Relaxed structures: ScTi3N4

One point defect at a time was put into ScTi3N4: N vacancy (next to 2 Sc and 4 Ti); Ti vacancy; N interstitial. The perfect cell has 32 atoms. Its lattice was held, and the atoms relaxed.

A neutral N vacancy (next to 2 Sc and 4 Ti) in ScTi3N4 (Pm-3m), 32-atom cell, relaxed in PBE (VASP):
{"group": "I4/mmm", "cell": {"a": 8.622, "c": 8.622}, "sites": [["N", "2b", 0, 0, 0.5], ["N", "4c", 0, 0.5, 0], ["N", "8h", 0.2485, 0.2485, 0], ["N", "16n", 0, 0.2492, 0.2476], ["Sc", "4d", 0, 0.5, 0.25], ["Sc", "4e", 0, 0, 0.2509], ["Ti", "8f", 0.25, 0.25, 0.25], ["Ti", "8i", 0, 0.2643, 0], ["Ti", "8j", 0, 0.2497, 0.5]]}

A neutral Ti vacancy in ScTi3N4 (Pm-3m), 32-atom cell, relaxed in PBE (VASP):
{"group": "I4/mmm", "cell": {"a": 8.622, "c": 8.622}, "sites": [["N", "4d", 0, 0.5, 0.25], ["N", "4e", 0, 0, 0.2545], ["N", "8f", 0.25, 0.25, 0.25], ["N", "8i", 0, 0.2649, 0], ["N", "8j", 0, 0.2478, 0.5], ["Sc", "8h", 0.2456, 0.2456, 0], ["Ti", "2b", 0, 0, 0.5], ["Ti", "4c", 0, 0.5, 0], ["Ti", "16n", 0, 0.2443, 0.2477]]}

A neutral N interstitial in ScTi3N4 (Pm-3m), 32-atom cell, relaxed in PBE (VASP):
{"group": "Fmmm", "cell": {"a": 8.622, "b": 12.193, "c": 12.193}, "sites": [["N", "4b", 0, 0, 0.5], ["N", "8c", 0, 0.25, 0.25], ["N", "8h", 0, 0.2483, 0], ["N", "8i", 0, 0, 0.0553], ["N", "8i", 0, 0, 0.2567], ["N", "32p", 0.2481, 0.1256, 0.3742], ["Sc", "8f", 0.25, 0.25, 0.25], ["Sc", "8g", 0.2407, 0, 0], ["Ti", "8d", 0.25, 0, 0.25], ["Ti", "8e", 0.25, 0.25, 0], ["Ti", "16m", 0, 0.1243, 0.3777], ["Ti", "16m", 0, 0.1373, 0.1327]]}
